Relaxed structures from a DFT study of P on Al's site in Al2O3 (R-3c)

They can include metastable forms and reference structures, such as a clean host or a free molecule. Learned potentials proposed many of the starting structures, and made any amorphous part.

A periodic cell (Al31O48P, charge -4), relaxed in DD-RSH-CAM:
80
Lattice="-4.7595 -8.2436 0 -9.5189 0 0 -4.7595 -2.7479 -8.6638" pbc="T T T"
Al -9.496 -8.286 -8.421
Al -14.246 -8.219 -8.433
Al -11.721 -4.119 -8.403
Al -7.152 -4.142 -8.411
O -8.387 -9.377 -7.656
O -10.856 -5.666 -7.675
O -11.01 -2.497 -7.709
O -13.382 -9.562 -7.601
O -11.137 -8.388 -7.57
O -15.821 -8.276 -7.599
O -13.515 -6.777 -7.592
O -8.761 -6.775 -7.604
O -6.35 -5.567 -7.576
O -8.819 -4.251 -7.593
O -6.659 -2.644 -7.634
P -13.789 -3.734 -7.442
Al -7.16 -6.94 -6.763
O -12.293 -4.149 -6.756
Al -9.475 -2.688 -6.761
Al -11.917 -6.922 -6.718
Al -16.756 -9.664 -6.29
Al -11.757 -9.723 -6.268
Al -9.507 -5.523 -6.3
Al -14.442 -5.478 -6.18
O -15.003 -9.746 -5.423
O -12.612 -8.22 -5.415
O -7.878 -8.118 -5.414
O -15.232 -6.918 -5.39
O -10.442 -6.879 -5.423
O -7.898 -5.63 -5.392
O -10.219 -4.034 -5.423
O -8.077 -2.77 -5.407
O -10.302 -9.682 -5.277
O -12.719 -5.815 -5.298
O -5.581 -4.179 -5.124
O -12.718 -2.545 -5.127
Al -12.009 -4.154 -4.957
Al -14.261 -8.287 -4.579
Al -9.529 -8.264 -4.557
Al -7.199 -4.142 -4.52
Al -4.779 -2.758 -4.251
Al -11.905 -6.886 -4.058
Al -7.142 -6.898 -4.095
Al -9.564 -2.77 -4.102
O -6.221 -8.265 -3.253
O -8.788 -6.976 -3.263
O -11.129 -5.413 -3.263
O -8.602 -4.142 -3.256
O -3.815 -4.14 -3.286
O -8.795 -1.286 -3.25
O -10.97 -8.226 -3.224
O -13.576 -7.026 -3.238
O -6.452 -5.461 -3.156
O -6.428 -2.873 -3.212
O -11.094 -2.833 -3.162
O -4.062 -1.225 -3.202
Al -9.518 -5.505 -2.409
Al -4.727 -5.493 -2.429
Al -7.137 -1.39 -2.404
Al -2.396 -1.384 -2.417
Al -11.87 -4.115 -2.069
Al -14.254 -8.258 -1.887
Al -9.514 -8.249 -1.944
Al -7.104 -4.149 -1.927
O -12.536 -8.307 -1.206
O -12.777 -5.47 -1.184
O -7.892 -8.354 -1.13
O -5.462 -6.785 -1.055
O -10.212 -6.731 -1.131
O -8.035 -5.503 -1.077
O -5.447 -4.28 -1.111
O -10.203 -4.226 -1.106
O -7.815 -2.676 -1.128
O -3.111 -2.648 -1.112
O -10.471 -1.374 -1.086
O -5.646 -1.4 -1.077
Al -11.861 -6.81 -0.263
Al -4.713 -2.815 -0.263
Al -7.153 -6.915 -0.208
Al -9.451 -2.755 -0.232

A periodic cell (Al31O48P, charge -3, net moment 1 μB), relaxed in HSE06:
80
Lattice="-4.7595 -8.2436 0 -9.5189 0 0 -4.7595 -2.7479 -8.6638" pbc="T T T"
Al -11.79 -4.137 -8.452
Al -14.291 -8.237 -8.43
Al -9.524 -8.192 -8.412
Al -7.149 -4.16 -8.434
O -13.452 -9.567 -7.591
O -8.42 -9.33 -7.631
O -15.857 -8.307 -7.598
O -11.177 -8.327 -7.569
O -13.538 -6.833 -7.599
O -8.765 -6.716 -7.584
O -10.929 -5.529 -7.593
O -6.212 -5.548 -7.586
O -13.314 -4.531 -7.629
O -8.803 -4.224 -7.587
O -11.168 -2.637 -7.577
O -6.765 -2.528 -7.613
P -4.978 -3.035 -7.495
Al -11.923 -6.866 -6.726
Al -7.115 -6.914 -6.722
Al -9.526 -2.707 -6.725
Al -9.51 -5.497 -6.267
Al -16.761 -9.678 -6.242
Al -11.867 -9.608 -6.198
Al -14.297 -5.44 -6.214
O -15.027 -9.735 -5.413
O -12.642 -8.125 -5.405
O -7.891 -8.123 -5.42
O -15.205 -6.885 -5.408
O -10.441 -6.861 -5.413
O -12.608 -5.612 -5.425
O -7.882 -5.619 -5.407
O -10.243 -4.027 -5.425
O -8.075 -2.768 -5.423
O -10.348 -9.652 -5.274
O -12.728 -2.74 -5.289
O -5.527 -4.202 -5.18
Al -9.535 -8.245 -4.56
Al -11.895 -4.124 -4.565
Al -7.164 -4.141 -4.542
Al -14.294 -8.248 -4.424
Al -4.772 -2.766 -4.301
Al -11.92 -6.872 -4.095
Al -7.14 -6.886 -4.097
Al -9.525 -2.741 -4.11
O -6.28 -8.254 -3.301
O -8.806 -6.974 -3.258
O -13.535 -6.934 -3.298
O -11.157 -5.389 -3.27
O -8.613 -4.14 -3.269
O -8.761 -1.311 -3.315
O -4.048 -1.26 -3.251
O -10.991 -8.209 -3.205
O -6.461 -5.431 -3.171
O -3.827 -4.118 -3.24
O -11.147 -2.891 -3.238
O -6.415 -2.874 -3.243
Al -4.744 -5.527 -2.452
Al -7.181 -1.379 -2.468
Al -2.368 -1.363 -2.48
Al -9.529 -5.499 -2.419
Al -9.522 -8.267 -1.953
Al -11.917 -4.104 -1.961
Al -7.108 -4.123 -1.951
O -10.485 -1.546 -1.189
O -12.527 -8.353 -1.077
O -7.869 -8.355 -1.128
Al -14.304 -8.279 -1.101
O -10.237 -6.763 -1.1
O -5.554 -6.679 -1.066
O -12.81 -5.481 -1.147
O -8.085 -5.471 -1.097
O -10.254 -4.259 -1.108
O -5.479 -4.222 -1.074
O -7.852 -2.659 -1.148
O -3.124 -2.644 -1.082
O -5.653 -1.391 -1.081
Al -11.861 -6.787 -0.213
Al -7.246 -6.824 -0.229
Al -9.468 -2.839 -0.232
Al -4.739 -2.757 -0.243

A periodic cell (Al31O48P, charge -3, net moment 1 μB), relaxed in DD-RSH-CAM:
80
Lattice="-4.7595 -8.2436 0 -9.5189 0 0 -4.7595 -2.7479 -8.6638" pbc="T T T"
Al -11.795 -4.137 -8.45
Al -14.285 -8.239 -8.425
Al -9.52 -8.191 -8.409
Al -7.163 -4.164 -8.437
O -13.334 -4.53 -7.652
O -13.452 -9.572 -7.597
O -8.403 -9.314 -7.64
O -15.845 -8.297 -7.604
O -11.177 -8.331 -7.563
O -13.532 -6.836 -7.605
O -8.771 -6.711 -7.584
O -10.931 -5.524 -7.592
O -6.213 -5.549 -7.579
O -8.804 -4.226 -7.587
O -11.171 -2.635 -7.571
O -6.757 -2.527 -7.623
P -4.983 -3.035 -7.483
Al -11.923 -6.869 -6.726
Al -7.114 -6.917 -6.725
Al -9.528 -2.704 -6.723
Al -9.51 -5.496 -6.264
Al -16.772 -9.681 -6.242
Al -11.858 -9.61 -6.194
Al -14.302 -5.44 -6.208
O -15.024 -9.742 -5.414
O -12.635 -8.121 -5.407
O -7.892 -8.123 -5.421
O -15.211 -6.883 -5.408
O -10.443 -6.858 -5.411
O -12.611 -5.608 -5.433
O -7.881 -5.62 -5.406
O -10.241 -4.024 -5.423
O -8.071 -2.767 -5.427
O -10.348 -9.649 -5.26
O -12.726 -2.736 -5.275
O -5.528 -4.201 -5.176
Al -9.537 -8.242 -4.553
Al -11.892 -4.122 -4.56
Al -7.164 -4.146 -4.538
Al -14.294 -8.248 -4.426
Al -4.773 -2.768 -4.31
Al -11.919 -6.869 -4.098
Al -7.142 -6.891 -4.098
Al -9.519 -2.741 -4.112
O -6.283 -8.255 -3.311
O -8.809 -6.975 -3.259
O -13.533 -6.929 -3.314
O -11.156 -5.388 -3.272
O -8.611 -4.145 -3.271
O -8.757 -1.314 -3.325
O -10.991 -8.211 -3.201
O -6.458 -5.431 -3.172
O -3.819 -4.123 -3.24
O -11.147 -2.892 -3.235
O -6.421 -2.882 -3.243
O -4.048 -1.251 -3.246
Al -4.737 -5.528 -2.456
Al -7.183 -1.387 -2.472
Al -2.369 -1.36 -2.482
Al -9.529 -5.5 -2.418
Al -9.524 -8.267 -1.952
Al -11.917 -4.104 -1.963
Al -7.105 -4.125 -1.953
O -12.807 -5.477 -1.153
O -7.851 -2.665 -1.154
O -10.495 -1.537 -1.181
O -12.535 -8.361 -1.07
O -7.874 -8.356 -1.127
Al -14.305 -8.28 -1.089
O -10.241 -6.76 -1.1
O -5.543 -6.679 -1.06
O -8.081 -5.478 -1.098
O -10.247 -4.256 -1.112
O -5.476 -4.225 -1.071
O -3.126 -2.642 -1.079
O -5.66 -1.391 -1.077
Al -11.859 -6.779 -0.211
Al -7.247 -6.827 -0.227
Al -9.464 -2.847 -0.235
Al -4.745 -2.758 -0.245
